Sc2CoNbO6 (C2/m)

Sc2CoNbO6 was derived from Sc2CoIrO6 (P-1; itself made from LaCoO3 by substitution) by replacing Ir by Nb.

Method
GPAW relaxed the cell in PBE, with GPAW's PBE PAW data sets, plane waves to 800 eV, Gaussian smearing of 0.1 eV. A copy was also relaxed with the machine-learned potential SevenNet-l3i5.

Computing times, on virtual CPUs of a shared server
Method | k-points | One run
PBE (GPAW) | 7×7×7 | 6.9 min on 8 CPUs
SevenNet-l3i5 | n/a | under 1 s on 1 CPU
One run is the wall time to compute the 10-atom cell from scratch, at fixed geometry with those k-points, plus any analysis of its bands, orbitals and charges, which differs between methods.

A machine-learned potential finds that this structure, once disturbed, distorts and gains at least 62 meV per atom. The spins were started parallel, and another order may lie lower.

Structure
data_Sc2CoNbO6
_symmetry_space_group_name_H-M 'C2/m'
_symmetry_Int_Tables_number 12
_cell_length_a 9.687
_cell_length_b 5.59
_cell_length_c 5.129
_cell_angle_alpha 90
_cell_angle_beta 118.38
_cell_angle_gamma 90
loop_
_atom_site_label
_atom_site_fract_x
_atom_site_fract_y
_atom_site_fract_z
O1 0.0918 0.2543 0.3331
O2 0.7021 0 0.0006
Sc1 0.2541 0 0.3362
Co1 0 0 0.5
Nb1 0 0.5 0

Sc has 5 O at 1.97 to 2.14 Å; Nb has 6 O at 1.96 to 2.04 Å; Co has 4 O at 2.07 Å.

Properties
Property | PBE | SevenNet-l3i5
Band gap (eV) | 0.14 | n/a
Formation energy (eV/atom) | −2.569 | n/a
Spin moment per atom (μB) | 0.20 | n/a
Volume per atom (Å³) | 12.22 | 12.51
Bulk modulus (GPa) | n/a | 89

The PBE gap is so narrow that the bands may be crossed or inverted.

Stability
At 0 K, SevenNet-l3i5 finds it unstable, with imaginary vibration in a supercell of 80 atoms (down to 44i cm⁻¹).